Relaxed structures from a DFT study of InP (F-43m) with Se on 6.25% of the P sites (1.2×10²¹ cm⁻³); periodic array of neutral dopants, at the undoped r2SCAN+rVV10 lattice

They can include metastable forms, forms that only their symmetry keeps from distorting, and reference structures, such as a clean host or a free molecule. Many lattices were held, and may come from another functional.

A doped cell (In16P15Se), relaxed in r2SCAN on the undoped crystal's lattice:
{"group": "I-43m", "cell": {"a": 11.771}, "sites": [["In", "8c", 0.1327, 0.1327, 0.8673], ["In", "24g", 0.1242, 0.3755, 0.6245], ["P", "6b", 0, 0, 0.5], ["P", "24g", 0.0014, 0.2511, 0.2511], ["Se", "2a", 0, 0, 0]]}
